Relaxed structures: WMoO6

A uniaxial stress strained WMoO6 along [001]. Positive strain is tensile. The atoms and the rest of the lattice relaxed, so that the only stress is the imposed one.

WMoO6 (P4cc), -1.5% uniaxial strain along [001], relaxed in PBEsol (VASP):
{"group": "P4cc", "cell": {"a": 5.225, "c": 7.814}, "sites": [["Mo", "2b", 0.5, 0.5, 0.2853], ["O", "2a", 0, 0, 0.4918], ["O", "2b", 0.5, 0.5, 0.0056], ["O", "8d", 0.2034, 0.2985, 0.7496], ["W", "2a", 0, 0, 0.2188]]}

WMoO6 (P4cc), -0.75% uniaxial strain along [001], relaxed in PBEsol (VASP):
{"group": "P4cc", "cell": {"a": 5.219, "c": 7.873}, "sites": [["Mo", "2b", 0.5, 0.5, 0.2866], ["O", "2a", 0, 0, 0.4924], ["O", "2b", 0.5, 0.5, 0.0049], ["O", "8d", 0.2035, 0.2984, 0.7497], ["W", "2a", 0, 0, 0.2172]]}

WMoO6 (P4cc), +0.75% uniaxial strain along [001], relaxed in PBEsol (VASP):
{"group": "P4cc", "cell": {"a": 5.206, "c": 7.992}, "sites": [["Mo", "2b", 0.5, 0.5, 0.2888], ["O", "2a", 0, 0, 0.4938], ["O", "2b", 0.5, 0.5, 0.0035], ["O", "8d", 0.2035, 0.2983, 0.7499], ["W", "2a", 0, 0, 0.2145]]}

WMoO6 (P4cc), +1.5% uniaxial strain along [001], relaxed in PBEsol (VASP):
{"group": "P4cc", "cell": {"a": 5.201, "c": 8.052}, "sites": [["Mo", "2b", 0.5, 0.5, 0.2898], ["O", "2a", 0, 0, 0.4946], ["O", "2b", 0.5, 0.5, 0.0026], ["O", "8d", 0.2039, 0.298, 0.7499], ["W", "2a", 0, 0, 0.2133]]}

WMoO6 (P4cc), +1.5% uniaxial strain along [001], other dimensions held, relaxed in PBEsol (VASP):
{"group": "P4cc", "cell": {"a": 5.212, "c": 8.052}, "sites": [["Mo", "2b", 0.5, 0.5, 0.2895], ["O", "2a", 0, 0, 0.4949], ["O", "2b", 0.5, 0.5, 0.0023], ["O", "8d", 0.2059, 0.296, 0.7499], ["W", "2a", 0, 0, 0.2135]]}
